Relaxed structures: Hf3ZrO8

One point defect at a time was put into Hf3ZrO8: O vacancy (site 1 of 2); Zr-on-Hf antisite (4-fold site); Zr-on-Hf antisite (8-fold site). The perfect cell has 24 atoms. Its lattice was held, and the atoms relaxed.

A neutral O vacancy (site 1 of 2) in Hf3ZrO8 (I-42m), 24-atom cell, relaxed in r2SCAN (VASP):
23
Lattice="2.5255 2.5255 -5.1874 2.5255 2.5255 5.1874 5.0509 -5.0509 0" pbc="T T T"
O 6.289 -1.238 -4.176
O 3.797 1.254 -4.144
Hf 2.529 0.024 -2.576
Hf 5.027 2.522 -2.576
O 6.371 -1.32 -1.646
O 3.795 1.255 -1.508
O 3.795 -1.287 -1.029
O 1.282 1.245 -1.022
O 6.338 1.255 -1.029
O 3.806 3.769 -1.022
Hf 2.53 2.521 0.024
Zr 4.981 0.07 0.057
O 6.312 -1.261 1.012
O 3.814 -1.183 1.579
O 6.234 1.237 1.579
O 1.328 1.305 1.572
O 3.746 3.723 1.572
Hf 5.049 -2.508 2.583
Hf 7.558 0.002 2.583
O 6.324 -1.273 3.613
O 3.802 1.249 3.551
Hf 5.044 0.006 5.149
Zr 7.569 -2.518 5.17

A neutral O vacancy (site 1 of 2) in Hf3ZrO8 (I-42m), 24-atom cell, relaxed in PBEsol (Quantum ESPRESSO):
23
Lattice="2.5242 2.5242 -5.1522 2.5242 2.5242 5.1522 5.0484 -5.0484 0" pbc="T T T"
O 6.299 -1.25 -4.122
O 3.777 1.272 -4.086
Hf 2.526 0.024 -2.558
Hf 5.024 2.522 -2.558
O 6.428 -1.38 -1.611
O 3.772 1.276 -1.455
O 3.826 -1.269 -1.042
O 1.256 1.217 -1.042
O 6.318 1.222 -1.042
O 3.832 3.792 -1.042
Hf 7.56 -2.512 0.008
Zr 4.962 0.086 0.072
O 6.286 -1.238 1.025
O 3.785 -1.208 1.538
O 1.351 1.329 1.533
O 6.256 1.263 1.538
O 3.72 3.697 1.533
Hf 5.048 -2.506 2.566
Hf 7.555 0 2.566
O 6.289 -1.241 3.619
O 3.84 1.208 3.558
Zr 7.564 -2.515 5.146
Hf 5.042 0.007 5.108

A neutral Zr-on-Hf antisite (4-fold site) in Hf3ZrO8 (I-42m), 24-atom cell, relaxed in r2SCAN (VASP):
24
Lattice="2.5255 2.5255 -5.1874 2.5255 2.5255 5.1874 5.0509 -5.0509 0" pbc="T T T"
O 6.297 -1.251 -4.159
O 3.79 1.236 -4.157
Hf 2.525 0 -2.594
Zr 7.576 0 -2.593
Hf 5.051 2.525 -2.587
O 6.294 -1.268 -1.565
O 3.799 1.258 -1.578
O 3.761 -1.264 -1.03
O 1.29 1.264 -1.03
O 6.325 1.28 -1.028
O 3.776 3.771 -1.028
Hf 2.525 -2.522 0
Zr 0.004 -0.002 0
Zr 5.047 0.002 0
Hf 2.526 2.522 0
O 6.33 -1.275 1.028
O 3.786 1.289 1.03
O 8.845 -1.252 1.578
O 3.782 -1.243 1.564
O 1.269 1.243 1.564
O 6.308 1.252 1.578
Hf 7.576 0 2.587
O 6.333 -1.257 3.623
O 3.777 1.268 3.61

A neutral Zr-on-Hf antisite (4-fold site) in Hf3ZrO8 (I-42m), 24-atom cell, relaxed in PBEsol (Quantum ESPRESSO):
24
Lattice="2.5242 2.5242 -5.1522 2.5242 2.5242 5.1522 5.0484 -5.0484 0" pbc="T T T"
O 6.3 -1.272 -4.108
O 3.788 1.263 -4.1
Hf 2.524 0 -2.575
Hf 5.048 2.524 -2.57
O 6.32 -1.276 -1.53
O 3.773 1.271 -1.532
O 6.31 -3.785 -1.05
O 3.787 -1.263 -1.05
O 6.3 1.273 -1.047
O 3.797 3.776 -1.047
Hf 2.523 -2.522 0
Zr 0.002 -0.002 0
Zr 5.046 0.002 0
Hf 2.526 2.522 0
O 6.321 -1.252 1.045
O 3.785 1.261 1.052
O 3.772 -1.271 1.528
O 1.276 1.271 1.528
O 6.32 1.276 1.534
O 3.777 3.773 1.534
Zr 5.048 -2.524 2.576
Hf 7.573 0 2.57
O 6.301 -1.248 3.622
O 3.8 1.253 3.621

A neutral Zr-on-Hf antisite (8-fold site) in Hf3ZrO8 (I-42m), 24-atom cell, relaxed in r2SCAN (VASP):
{"group": "Amm2", "cell": {"a": 7.143, "b": 7.143, "c": 10.375}, "sites": [["Hf", "2b", 0.5, 0, 0.9999], ["Hf", "8f", 0.2505, 0.2498, 0.25], ["O", "4c", 0.2496, 0, 0.3995], ["O", "4c", 0.2507, 0, 0.1519], ["O", "4c", 0.2519, 0, 0.6522], ["O", "4c", 0.2523, 0, 0.9009], ["O", "4d", 0, 0.2482, 0.8479], ["O", "4d", 0, 0.2496, 0.6005], ["O", "4e", 0.5, 0.2478, 0.0992], ["O", "4e", 0.5, 0.2494, 0.8481], ["Zr", "2a", 0, 0, 0.5001], ["Zr", "2a", 0, 0, 0.9995], ["Zr", "2b", 0.5, 0, 0.5005]]}

A neutral Zr-on-Hf antisite (8-fold site) in Hf3ZrO8 (I-42m), 24-atom cell, relaxed in PBEsol (Quantum ESPRESSO):
{"group": "Amm2", "cell": {"a": 7.14, "b": 7.14, "c": 10.304}, "sites": [["Hf", "2b", 0.5, 0, 0.0001], ["Hf", "8f", 0.2504, 0.25, 0.25], ["O", "4c", 0.2499, 0, 0.649], ["O", "4c", 0.2504, 0, 0.3976], ["O", "4c", 0.2505, 0, 0.8982], ["O", "4c", 0.2521, 0, 0.1487], ["O", "4d", 0, 0.2496, 0.1021], ["O", "4d", 0, 0.2498, 0.3507], ["O", "4e", 0.5, 0.248, 0.8515], ["O", "4e", 0.5, 0.2496, 0.102], ["Zr", "2a", 0, 0, 0.4999], ["Zr", "2a", 0, 0, 0.9994], ["Zr", "2b", 0.5, 0, 0.5005]]}
